Relaxed structures: In2AlN3

One point defect at a time was put into In2AlN3: N vacancy (site 2 of 6); N vacancy (site 6 of 6). The perfect cell has 48 atoms. Its lattice was held, and the atoms relaxed.

A neutral N vacancy (site 2 of 6) in In2AlN3 (P3m1), 48-atom cell, relaxed in PBE:
{"group": "P3m1", "cell": {"a": 6.821, "c": 16.901}, "sites": [["Al", "1b", "1/3", "2/3", 0.881], ["Al", "1c", "2/3", "1/3", 0.2041], ["Al", "3d", 0.1837, 0.3674, 0.2037], ["Al", "3d", 0.3285, 0.1642, 0.8837], ["In", "1a", 0, 0, 0.0599], ["In", "1a", 0, 0, 0.5417], ["In", "1b", "1/3", "2/3", 0.3664], ["In", "1c", "2/3", "1/3", 0.722], ["In", "3d", 0.1665, 0.3329, 0.7197], ["In", "3d", 0.334, 0.167, 0.3642], ["In", "3d", 0.5006, 0.0012, 0.0386], ["In", "3d", 0.5007, 0.0015, 0.5425], ["N", "1a", 0, 0, 0.6696], ["N", "1b", "1/3", "2/3", 0.4927], ["N", "1b", "1/3", "2/3", 0.9921], ["N", "1c", "2/3", "1/3", 0.3139], ["N", "1c", "2/3", "1/3", 0.8538], ["N", "3d", 0.0006, 0.5003, 0.1708], ["N", "3d", 0.166, 0.3319, 0.3123], ["N", "3d", 0.1665, 0.333, 0.8509], ["N", "3d", 0.3227, 0.1614, 0.9954], ["N", "3d", 0.3333, 0.1666, 0.4913], ["N", "3d", 0.5006, 0.0012, 0.6704]]}

A neutral N vacancy (site 6 of 6) in In2AlN3 (P3m1), 48-atom cell, relaxed in PBE:
{"group": "P3m1", "cell": {"a": 6.821, "c": 16.901}, "sites": [["Al", "1a", 0, 0, 0.2042], ["Al", "1c", "2/3", "1/3", 0.8814], ["Al", "3d", 0.1838, 0.3676, 0.8812], ["Al", "3d", 0.5009, 0.0018, 0.205], ["In", "1a", 0, 0, 0.7374], ["In", "1b", "1/3", "2/3", 0.0437], ["In", "1b", "1/3", "2/3", 0.5401], ["In", "1c", "2/3", "1/3", 0.3674], ["In", "3d", 0.1663, 0.3327, 0.3648], ["In", "3d", 0.3298, 0.1649, 0.5439], ["In", "3d", 0.334, 0.167, 0.0417], ["In", "3d", 0.5005, 0.0009, 0.7158], ["N", "1a", 0, 0, 0.3145], ["N", "1b", "1/3", "2/3", 0.1726], ["N", "1b", "1/3", "2/3", 0.6688], ["N", "1c", "2/3", "1/3", 0.496], ["N", "1c", "2/3", "1/3", 0.9915], ["N", "3d", 0.0007, 0.5003, 0.8488], ["N", "3d", 0.1659, 0.3319, 0.9901], ["N", "3d", 0.166, 0.332, 0.4925], ["N", "3d", 0.3222, 0.1611, 0.673], ["N", "3d", 0.3334, 0.1667, 0.1716], ["N", "3d", 0.5007, 0.0014, 0.3155]]}
